Relaxed structures: InAlN2

In InAlN2, a fraction x of the Al atoms was replaced by B. Every composition used one cell of 12 atoms with 3 of these sites, and the atoms and the lattice relaxed.

InAlN2 (P3m1), relaxed in TPSS (VASP):
{"group": "P3m1", "cell": {"a": 3.324, "c": 5.496}, "sites": [["Al", "1c", "2/3", "1/3", 0.0047], ["In", "1a", 0, 0, 0.5056], ["N", "1a", 0, 0, 0.9059], ["N", "1c", "2/3", "1/3", 0.3438]]}

InAlN2 (P3m1), relaxed in PW91 (SIESTA):
{"group": "P3m1", "cell": {"a": 3.346, "c": 5.519}, "sites": [["Al", "1c", "2/3", "1/3", 0.0042], ["In", "1a", 0, 0, 0.5047], ["N", "1a", 0, 0, 0.9054], ["N", "1c", "2/3", "1/3", 0.3456]]}

In3Al2BN6 (P31m), relaxed in PBE (VASP):
{"group": "P31m", "cell": {"a": 5.624, "c": 5.389}, "sites": [["Al", "2b", "1/3", "2/3", 0.9923], ["B", "1a", 0, 0, 0.9872], ["In", "3c", 0, 0.6805, 0.4937], ["N", "1a", 0, 0, 0.7039], ["N", "2b", "1/3", "2/3", 0.6493], ["N", "3c", 0, 0.7047, 0.0882]]}

In3Al2BN6 (P31m), relaxed in TPSS (VASP):
{"group": "P31m", "cell": {"a": 5.6, "c": 5.395}, "sites": [["Al", "2b", "1/3", "2/3", 0.9925], ["B", "1a", 0, 0, 0.9874], ["In", "3c", 0, 0.3192, 0.4922], ["N", "1a", 0, 0, 0.7053], ["N", "2b", "1/3", "2/3", 0.6516], ["N", "3c", 0, 0.2959, 0.0876]]}

In3Al2BN6 (P31m), relaxed in PW91 (SIESTA):
{"group": "P31m", "cell": {"a": 5.643, "c": 5.411}, "sites": [["Al", "2b", "1/3", "2/3", 0.9929], ["B", "1a", 0, 0, 0.9883], ["In", "3c", 0, 0.6806, 0.4934], ["N", "1a", 0, 0, 0.7032], ["N", "2b", "1/3", "2/3", 0.6493], ["N", "3c", 0, 0.705, 0.088]]}

In3AlB2N6 (P31m), unstable to distortion according to a learned potential, relaxed in PBE (VASP):
{"group": "P31m", "cell": {"a": 5.47, "c": 5.305}, "sites": [["Al", "1a", 0, 0, 0.0094], ["B", "2b", "1/3", "2/3", 0.0201], ["In", "3c", 0, 0.348, 0.5092], ["N", "1a", 0, 0, 0.3552], ["N", "2b", "1/3", "2/3", 0.2996], ["N", "3c", 0, 0.3717, 0.9161]]}

In3AlB2N6 (P31m), unstable to distortion according to a learned potential, relaxed in TPSS (VASP):
{"group": "P31m", "cell": {"a": 5.442, "c": 5.32}, "sites": [["Al", "1a", 0, 0, 0.9904], ["B", "2b", "1/3", "2/3", 0.9804], ["In", "3c", 0, 0.6515, 0.4892], ["N", "1a", 0, 0, 0.6471], ["N", "2b", "1/3", "2/3", 0.7022], ["N", "3c", 0, 0.6285, 0.0833]]}

InBN2 (P3m1), relaxed in PBE (VASP):
{"group": "P3m1", "cell": {"a": 3.082, "c": 5.221}, "sites": [["B", "1c", "2/3", "1/3", 0.0246], ["In", "1a", 0, 0, 0.5114], ["N", "1a", 0, 0, 0.9205], ["N", "1c", "2/3", "1/3", 0.3035]]}

InBN2 (P3m1), relaxed in TPSS (VASP):
{"group": "P3m1", "cell": {"a": 3.064, "c": 5.241}, "sites": [["B", "1c", "2/3", "1/3", 0.0241], ["In", "1a", 0, 0, 0.5131], ["N", "1a", 0, 0, 0.9211], ["N", "1c", "2/3", "1/3", 0.3016]]}

InBN2 (P3m1), relaxed in PW91 (SIESTA):
{"group": "P3m1", "cell": {"a": 3.094, "c": 5.247}, "sites": [["B", "1b", "1/3", "2/3", 0.9763], ["In", "1a", 0, 0, 0.4888], ["N", "1a", 0, 0, 0.0792], ["N", "1b", "1/3", "2/3", 0.6957]]}
